Relaxed structures: La5YO9

Biaxial strain was applied to La5YO9 in the (11-20) plane. Positive strain is tensile. The atoms and the rest of the lattice relaxed, so that the only stress is the imposed one.

La5YO9 (P3m1), -1.5% biaxial strain in the (11-20) plane, relaxed in PBE (Quantum ESPRESSO):
{"group": "Cm", "cell": {"a": 6.66, "b": 3.966, "c": 18.143, "beta": 90.0}, "sites": [["La", "2a", 0.3341, 0, 0.9124], ["La", "2a", 0.3368, 0, 0.2529], ["La", "2a", 0.3389, 0, 0.5934], ["La", "2a", 0.4956, 0.5, 0.0802], ["La", "2a", 0.4982, 0.5, 0.4207], ["O", "2a", 0.001, 0, 0.5545], ["O", "2a", 0.1652, 0.5, 0.9932], ["O", "2a", 0.1676, 0.5, 0.3338], ["O", "2a", 0.1724, 0.5, 0.6725], ["O", "2a", 0.3325, 0, 0.7772], ["O", "2a", 0.3343, 0, 0.1152], ["O", "2a", 0.3368, 0, 0.4556], ["O", "2a", 0.4953, 0.5, 0.8734], ["O", "2a", 0.4982, 0.5, 0.214], ["Y", "2a", 0.4932, 0.5, 0.751]]}

La5YO9 (P3m1), -0.75% biaxial strain in the (11-20) plane, relaxed in PBE (Quantum ESPRESSO):
{"group": "Cm", "cell": {"a": 6.71, "b": 3.934, "c": 18.281, "beta": 90.0}, "sites": [["La", "2a", 0.3336, 0, 0.9123], ["La", "2a", 0.3351, 0, 0.2528], ["La", "2a", 0.3362, 0, 0.5933], ["La", "2a", 0.4978, 0.5, 0.0804], ["La", "2a", 0.4991, 0.5, 0.4209], ["O", "2a", 0.0006, 0, 0.5543], ["O", "2a", 0.1659, 0.5, 0.9931], ["O", "2a", 0.1671, 0.5, 0.3337], ["O", "2a", 0.1699, 0.5, 0.6725], ["O", "2a", 0.3328, 0, 0.7775], ["O", "2a", 0.3337, 0, 0.1153], ["O", "2a", 0.3351, 0, 0.4557], ["O", "2a", 0.4976, 0.5, 0.8732], ["O", "2a", 0.4991, 0.5, 0.2137], ["Y", "2a", 0.4964, 0.5, 0.7513]]}

La5YO9 (P3m1), +0.75% biaxial strain in the (11-20) plane, relaxed in PBE (Quantum ESPRESSO):
{"group": "Cm", "cell": {"a": 6.812, "b": 3.874, "c": 18.557, "beta": 90.0}, "sites": [["La", "2a", 0.1669, 0.5, 0.0879], ["La", "2a", 0.1684, 0.5, 0.7475], ["La", "2a", 0.1695, 0.5, 0.4071], ["La", "2a", 0.4977, 0.5, 0.9191], ["La", "2a", 0.4992, 0.5, 0.5787], ["O", "2a", 0.0008, 0, 0.4462], ["O", "2a", 0.166, 0.5, 0.2219], ["O", "2a", 0.1669, 0.5, 0.8845], ["O", "2a", 0.1683, 0.5, 0.5441], ["O", "2a", 0.3324, 0, 0.0071], ["O", "2a", 0.3338, 0, 0.6665], ["O", "2a", 0.3372, 0, 0.3277], ["O", "2a", 0.4975, 0.5, 0.1271], ["O", "2a", 0.4992, 0.5, 0.7866], ["Y", "2a", 0.4961, 0.5, 0.248]]}

La5YO9 (P3m1), +1.5% biaxial strain in the (11-20) plane, relaxed in PBE (Quantum ESPRESSO):
{"group": "Cm", "cell": {"a": 6.862, "b": 3.844, "c": 18.696, "beta": 90.0}, "sites": [["La", "2a", 0.167, 0.5, 0.088], ["La", "2a", 0.1702, 0.5, 0.7476], ["La", "2a", 0.1724, 0.5, 0.4072], ["La", "2a", 0.4954, 0.5, 0.9189], ["La", "2a", 0.4984, 0.5, 0.5785], ["O", "2a", 0.0018, 0, 0.4464], ["O", "2a", 0.1652, 0.5, 0.2216], ["O", "2a", 0.1671, 0.5, 0.8844], ["O", "2a", 0.17, 0.5, 0.5441], ["O", "2a", 0.3314, 0, 0.0071], ["O", "2a", 0.3342, 0, 0.6666], ["O", "2a", 0.3419, 0, 0.3278], ["O", "2a", 0.4949, 0.5, 0.1273], ["O", "2a", 0.4984, 0.5, 0.7867], ["Y", "2a", 0.4917, 0.5, 0.2477]]}

La5YO9 (P3m1), +1.5% biaxial strain in the (11-20) plane, other dimensions held, relaxed in PBE (Quantum ESPRESSO):
{"group": "Cm", "cell": {"a": 6.862, "b": 3.904, "c": 18.696, "beta": 90.0}, "sites": [["La", "2a", 0.1668, 0.5, 0.0882], ["La", "2a", 0.1685, 0.5, 0.7477], ["La", "2a", 0.1696, 0.5, 0.4073], ["La", "2a", 0.4977, 0.5, 0.9185], ["La", "2a", 0.4993, 0.5, 0.5781], ["O", "2a", 0.0011, 0, 0.4462], ["O", "2a", 0.1659, 0.5, 0.2216], ["O", "2a", 0.1668, 0.5, 0.8846], ["O", "2a", 0.1684, 0.5, 0.5442], ["O", "2a", 0.3322, 0, 0.0074], ["O", "2a", 0.3337, 0, 0.6668], ["O", "2a", 0.3381, 0, 0.3281], ["O", "2a", 0.4974, 0.5, 0.1273], ["O", "2a", 0.4993, 0.5, 0.7866], ["Y", "2a", 0.4956, 0.5, 0.2474]]}
